Ti2HgBr4 (C2/m)

The starting structure is a calculated one from the Alexandria database (agm006034744).

Structure relaxed by PBEsol in our DFT code. Also run on that structure: the hybrid HSE06 (VASP). Relaxed separately: the machine-learned potential PET-OMat-S and r2SCAN (our DFT code).

Computing times, on virtual CPUs of a shared AMD EPYC server
Method | k-points | One run
PBEsol (our DFT code) | 7×4×7 | 44 s on 1 CPU
r2SCAN (our DFT code) | 7×4×7 | 47 s on 1 CPU
MS0 (VASP) | 7×4×7 | not given
HSE06 (VASP) | 5×3×5 | not given
HISS (our DFT code) | 5×3×5 | 88 s on 2 CPUs
PET-OMat-S | n/a | under 1 s on 1 CPU
One run is the wall time to compute the 7-atom cell from scratch, at fixed geometry with those k-points, plus any analysis of its bands, orbitals and charges, which differs between methods. Semilocal runs correct the energies, forces and stresses of HSE06 (VASP) and HISS (our DFT code) for a coarse k-mesh, and a single run's time leaves them out.

Spin-orbit coupling is left out of the properties listed below, though the crystal holds Hg. The formation energy's elemental references include the Br2 molecule. The HSE06 k-mesh is coarse, which can put its gap about 0.1 eV off.

The crystal is monoclinic (C2/m). Its primitive cell in fractional coordinates:
a, b, c = 3.347, 6.096, 9.733 Å; α, β, γ = 89.55°, 99.9°, 90°
Ti 0.2519 0.3089 0.5037
Ti 0.7481 0.6911 0.4963
Br 0.152 0.5861 0.304
Br 0.848 0.4139 0.696
Br 0.3242 0.9153 0.6484
Br 0.6758 0.0847 0.3516
Hg 0 0 0

Property | PBEsol | HSE06 | PET-OMat-S | r2SCAN
Band gap (eV) | 0.19 | 0.78 | n/a | 0.29
Formation energy (eV/atom) | −1.112 | n/a | −1.090 | −1.200
Volume per atom (Å³) | 27.94 | n/a | 33.75 | 29.48
Bulk modulus (GPa) | 15 | n/a | n/a | 14
Shear modulus (GPa) | 10 | n/a | n/a | 9
Debye temperature from elasticity (K) | 148 | n/a | n/a | 144
Highest TO phonon at Γ (cm⁻¹) | 331 | n/a | 313 | 326

At 0 K, PBEsol finds no imaginary vibration at the zone centre, though PET-OMat-S finds almost no stiffness against one strain.